Ba3Ga2O6 (R-3c)

This crystal was derived from Sr3B2O6 (R-3c) by replacing B by Ga, then replacing Sr by Ba.

Method
VASP relaxed the cell in HSE06, with PBE PAW potentials (O, Ga_d, Ba_sv_GW), a 520 eV cutoff, Gaussian smearing of 0.02 eV, 25% exact exchange screened at 0.2 1/Å, and energies, forces and stresses corrected to twice the k-points along each axis by r2SCAN's change. That geometry also served for r2SCAN+rVV10 (VASP). A copy was also relaxed with r2SCAN (VASP) and the machine-learned potential SevenNet-0+D3(BJ).

Computing times, on virtual CPUs of a shared Intel Xeon server
Method | k-points | One run
HSE06 (VASP) | 2×2×2 | 8 min on 16 CPUs
r2SCAN (VASP) | 3×3×3 | 7.3 min on 2 CPUs
r2SCAN+rVV10 (VASP) | 3×3×3 | 7 min on 4 CPUs
SevenNet-0+D3(BJ) | n/a | under 1 s on 1 CPU
One run is the wall time to compute the 22-atom cell from scratch, at fixed geometry with those k-points, plus any analysis of its bands, orbitals and charges, which differs between methods. Semilocal runs correct the energies, forces and stresses of HSE06 (VASP) for a coarse k-mesh, and a single run's time leaves them out.

The HSE06 k-mesh is coarse, which can put its gap about 0.1 eV off.

Structure
data_Ba3Ga2O6
_symmetry_space_group_name_H-M 'R-3c'
_symmetry_Int_Tables_number 167
_cell_length_a 10.286
_cell_length_b 10.286
_cell_length_c 13.034
_cell_angle_alpha 90
_cell_angle_beta 90
_cell_angle_gamma 120
loop_
_atom_site_label
_atom_site_fract_x
_atom_site_fract_y
_atom_site_fract_z
Ga1 0 0 0.1164
O1 0.1817 0.0197 0.1119
Ba1 0 0.3568 0.25

Stability
At 0 K, SevenNet-0+D3(BJ) finds no imaginary vibration at the zone centre.

Properties
Property | Method and value
Band gap (eV) | HSE06 gives 4.28, r2SCAN gives 3.16, r2SCAN+rVV10 gives 3.17
Formation energy (eV/atom) | HSE06 gives −2.391, r2SCAN gives −2.541, SevenNet-0+D3(BJ) gives −2.406
Volume per atom (Å³) | HSE06 gives 18.10, r2SCAN gives 17.98, SevenNet-0+D3(BJ) gives 18.27
Bulk modulus (GPa) | SevenNet-0+D3(BJ) gives 54
Harmonic-mean electron mass (m_e) | r2SCAN gives 0.468
Harmonic-mean hole mass (m_e) | r2SCAN gives 2.98

In HSE06 the gap is nearly direct.